Relaxed structures: AgCu2SbS4

In AgCu2SbS4, every Ag atom was replaced by Li, Na or Hg. Each began in the structure of AgCu2SbS4, and the atoms and the lattice relaxed within its symmetry.

AgCu2SbS4 (I-42m), relaxed in N12 (VASP):
{"group": "I-42m", "cell": {"a": 5.542, "c": 10.63}, "sites": [["Ag", "2a", 0, 0, 0], ["Cu", "4d", 0, 0.5, 0.25], ["S", "8i", 0.2391, 0.2391, 0.638], ["Sb", "2b", 0, 0, 0.5]]}

LiCu2SbS4 (I-42m), relaxed in PBEsol (VASP):
{"group": "I-42m", "cell": {"a": 5.452, "c": 10.61}, "sites": [["Cu", "4d", 0, 0.5, 0.25], ["Li", "2a", 0, 0, 0], ["S", "8i", 0.2496, 0.2496, 0.6371], ["Sb", "2b", 0, 0, 0.5]]}

LiCu2SbS4 (I-42m), relaxed in N12 (VASP):
{"group": "I-42m", "cell": {"a": 5.465, "c": 10.551}, "sites": [["Cu", "4d", 0, 0.5, 0.25], ["Li", "2a", 0, 0, 0], ["S", "8i", 0.2452, 0.2452, 0.634], ["Sb", "2b", 0, 0, 0.5]]}

NaCu2SbS4 (I-42m), relaxed in PBEsol (VASP):
{"group": "I-42m", "cell": {"a": 5.759, "c": 10.272}, "sites": [["Cu", "4d", 0, 0.5, 0.25], ["Na", "2a", 0, 0, 0], ["S", "8i", 0.2293, 0.2293, 0.6479], ["Sb", "2b", 0, 0, 0.5]]}

NaCu2SbS4 (I-42m), relaxed in N12 (VASP):
{"group": "I-42m", "cell": {"a": 5.78, "c": 10.177}, "sites": [["Cu", "4d", 0, 0.5, 0.25], ["Na", "2a", 0, 0, 0], ["S", "8i", 0.2261, 0.2261, 0.6441], ["Sb", "2b", 0, 0, 0.5]]}

HgCu2SbS4 (I-42m), relaxed in N12 (VASP):
{"group": "I-42m", "cell": {"a": 5.584, "c": 11.068}, "sites": [["Cu", "4d", 0, 0.5, 0.25], ["Hg", "2a", 0, 0, 0], ["S", "8i", 0.2468, 0.2468, 0.6442], ["Sb", "2b", 0, 0, 0.5]]}

NaCu2SbS4 (I-42m), held on the lattice of AgCu2SbS4, relaxed in r2SCAN (VASP):
{"group": "I-42m", "cell": {"a": 5.576, "c": 10.715}, "sites": [["Cu", "4d", 0, 0.5, 0.25], ["Na", "2a", 0, 0, 0], ["S", "8i", 0.2321, 0.2321, 0.643], ["Sb", "2b", 0, 0, 0.5]]}

NaCu2SbS4 (I-42m), held on the lattice of AgCu2SbS4, relaxed in PBEsol (VASP):
{"group": "I-42m", "cell": {"a": 5.504, "c": 10.717}, "sites": [["Cu", "4d", 0, 0.5, 0.25], ["Na", "2a", 0, 0, 0], ["S", "8i", 0.234, 0.234, 0.6453], ["Sb", "2b", 0, 0, 0.5]]}

NaCu2SbS4 (I-42m), held on the lattice of AgCu2SbS4, relaxed in N12 (VASP):
{"group": "I-42m", "cell": {"a": 5.542, "c": 10.63}, "sites": [["Cu", "4d", 0, 0.5, 0.25], ["Na", "2a", 0, 0, 0], ["S", "8i", 0.2303, 0.2303, 0.642], ["Sb", "2b", 0, 0, 0.5]]}
